Relaxed structures: YScAlN3

In YScAlN3, every Sc atom was replaced by Ga or In. Each began in the structure of YScAlN3, and the atoms and the lattice relaxed within its symmetry.

YScAlN3 (C2/m), unstable to distortion according to a learned potential, relaxed in PBEsol (VASP):
{"group": "C2/m", "cell": {"a": 13.772, "b": 3.216, "c": 6.451, "beta": 103.62}, "sites": [["Al", "4i", 0.0009, 0.5, 0.7437], ["N", "2a", 0, 0, 0], ["N", "2c", 0, 0, 0.5], ["N", "4i", 0.1541, 0.5, 0.8148], ["N", "4i", 0.1559, 0.5, 0.3418], ["Sc", "4i", 0.1574, 0, 0.5764], ["Y", "4i", 0.1628, 0, 0.0864]]}

YScAlN3 (C2/m), unstable to distortion according to a learned potential, relaxed in MS2 (VASP):
{"group": "C2/m", "cell": {"a": 13.77, "b": 3.237, "c": 6.495, "beta": 103.61}, "sites": [["Al", "4i", 0.001, 0.5, 0.7401], ["N", "2a", 0, 0, 0], ["N", "2c", 0, 0, 0.5], ["N", "4i", 0.1535, 0.5, 0.8141], ["N", "4i", 0.1569, 0.5, 0.3417], ["Sc", "4i", 0.1594, 0, 0.5778], ["Y", "4i", 0.1617, 0, 0.0849]]}

YGaAlN3 (C2/m), unstable to distortion according to a learned potential, relaxed in PBEsol (VASP):
{"group": "C2/m", "cell": {"a": 14.484, "b": 3.11, "c": 6.093, "beta": 106.0}, "sites": [["Al", "4i", 0.0015, 0.5, 0.7585], ["Ga", "4i", 0.1391, 0, 0.5844], ["N", "2a", 0, 0, 0], ["N", "2c", 0, 0, 0.5], ["N", "4i", 0.1449, 0.5, 0.3659], ["N", "4i", 0.1541, 0.5, 0.8268], ["Y", "4i", 0.1714, 0, 0.1235]]}

YInAlN3 (C2/m), unstable to distortion according to a learned potential, relaxed in PBEsol (VASP):
{"group": "C2/m", "cell": {"a": 14.086, "b": 3.281, "c": 6.43, "beta": 104.2}, "sites": [["Al", "4i", 0.0017, 0.5, 0.7455], ["In", "4i", 0.1596, 0, 0.5835], ["N", "2a", 0, 0, 0], ["N", "2c", 0, 0, 0.5], ["N", "4i", 0.1518, 0.5, 0.3379], ["N", "4i", 0.1539, 0.5, 0.8283], ["Y", "4i", 0.1622, 0, 0.0918]]}

YInAlN3 (C2/m), unstable to distortion according to a learned potential, relaxed in MS2 (VASP):
{"group": "C2/m", "cell": {"a": 14.049, "b": 3.29, "c": 6.465, "beta": 104.14}, "sites": [["Al", "4i", 0.0019, 0.5, 0.7424], ["In", "4i", 0.1606, 0, 0.5832], ["N", "2a", 0, 0, 0], ["N", "2c", 0, 0, 0.5], ["N", "4i", 0.1517, 0.5, 0.3379], ["N", "4i", 0.1532, 0.5, 0.8259], ["Y", "4i", 0.1615, 0, 0.0907]]}

YGaAlN3 (C2/m), held on the lattice of YScAlN3, relaxed in PBEsol (VASP):
{"group": "C2/m", "cell": {"a": 13.772, "b": 3.216, "c": 6.451, "beta": 103.62}, "sites": [["Al", "4i", 0.0038, 0.5, 0.7484], ["Ga", "4i", 0.1473, 0, 0.5753], ["N", "2a", 0, 0, 0], ["N", "2c", 0, 0, 0.5], ["N", "4i", 0.15, 0.5, 0.3567], ["N", "4i", 0.1537, 0.5, 0.8137], ["Y", "4i", 0.1673, 0, 0.1114]]}
